Relaxed structures: SrPd3Au2

One point defect at a time was put into SrPd3Au2: Au-on-Pd antisite; Au vacancy; Pd interstitial. The perfect cell has 36 atoms. Its lattice was held, and the atoms relaxed.

A neutral Au-on-Pd antisite in SrPd3Au2 (P6/mmm), 36-atom cell, relaxed in r2SCAN:
{"group": "Cmmm", "cell": {"a": 9.556, "b": 16.551, "c": 8.951}, "sites": [["Au", "2a", 0, 0, 0], ["Au", "8o", 0.1702, 0, 0.2518], ["Au", "16r", 0.1666, 0.3332, 0.2499], ["Pd", "2d", 0, 0, 0.5], ["Pd", "4e", 0.25, 0.25, 0], ["Pd", "4f", 0.25, 0.25, 0.5], ["Pd", "4i", 0, 0.3326, 0], ["Pd", "4j", 0, 0.333, 0.5], ["Pd", "8p", 0.2482, 0.4167, 0], ["Pd", "8q", 0.25, 0.4163, 0.5], ["Sr", "4l", 0, 0.5, 0.2502], ["Sr", "8n", 0, 0.167, 0.2534]]}

A neutral Au-on-Pd antisite in SrPd3Au2 (P6/mmm), 36-atom cell, relaxed in PBEsol:
{"group": "Cmmm", "cell": {"a": 9.449, "b": 16.367, "c": 8.894}, "sites": [["Au", "2a", 0, 0, 0], ["Au", "8o", 0.1701, 0, 0.2515], ["Au", "16r", 0.1666, 0.3332, 0.25], ["Pd", "2d", 0, 0, 0.5], ["Pd", "4e", 0.25, 0.25, 0], ["Pd", "4f", 0.25, 0.25, 0.5], ["Pd", "4i", 0, 0.3324, 0], ["Pd", "4j", 0, 0.3331, 0.5], ["Pd", "8p", 0.2477, 0.4167, 0], ["Pd", "8q", 0.25, 0.4163, 0.5], ["Sr", "4l", 0, 0.5, 0.2505], ["Sr", "8n", 0, 0.1669, 0.2537]]}

A neutral Au vacancy in SrPd3Au2 (P6/mmm), 36-atom cell, relaxed in r2SCAN:
{"group": "P-62m", "cell": {"a": 9.556, "c": 8.951}, "sites": [["Au", "1b", 0, 0, 0.5], ["Au", "2c", "1/3", "2/3", 0], ["Au", "2d", "1/3", "2/3", 0.5], ["Au", "3f", 0, 0.3382, 0], ["Au", "3g", 0, 0.3309, 0.5], ["Pd", "6i", 0, 0.164, 0.2454], ["Pd", "12l", 0.1672, 0.4985, 0.2502], ["Sr", "3f", 0, 0.6823, 0], ["Sr", "3g", 0, 0.6658, 0.5]]}

A neutral Au vacancy in SrPd3Au2 (P6/mmm), 36-atom cell, relaxed in PBEsol:
{"group": "P-62m", "cell": {"a": 9.449, "c": 8.894}, "sites": [["Au", "1b", 0, 0, 0.5], ["Au", "2c", "1/3", "2/3", 0], ["Au", "2d", "1/3", "2/3", 0.5], ["Au", "3f", 0, 0.3397, 0], ["Au", "3g", 0, 0.3302, 0.5], ["Pd", "6i", 0, 0.1642, 0.2451], ["Pd", "12l", 0.1672, 0.4987, 0.2503], ["Sr", "3f", 0, 0.6827, 0], ["Sr", "3g", 0, 0.6655, 0.5]]}

A neutral Pd interstitial in SrPd3Au2 (P6/mmm), 36-atom cell, relaxed in r2SCAN:
{"group": "P6/mmm", "cell": {"a": 9.556, "c": 8.951}, "sites": [["Au", "12n", 0, 0.3333, 0.2502], ["Pd", "1a", 0, 0, 0], ["Pd", "3f", 0, 0.5, 0], ["Pd", "3g", 0, 0.5, 0.5], ["Pd", "6l", 0.1669, 0.3337, 0], ["Pd", "6m", 0.1686, 0.3372, 0.5], ["Sr", "2e", 0, 0, 0.3051], ["Sr", "4h", "1/3", "2/3", 0.249]]}

A neutral Pd interstitial in SrPd3Au2 (P6/mmm), 36-atom cell, relaxed in PBEsol:
{"group": "P6/mmm", "cell": {"a": 9.449, "c": 8.894}, "sites": [["Au", "12n", 0, 0.3331, 0.2502], ["Pd", "1a", 0, 0, 0], ["Pd", "3f", 0, 0.5, 0], ["Pd", "3g", 0, 0.5, 0.5], ["Pd", "6l", 0.1669, 0.3338, 0], ["Pd", "6m", 0.1688, 0.3375, 0.5], ["Sr", "2e", 0, 0, 0.3057], ["Sr", "4h", "1/3", "2/3", 0.2491]]}
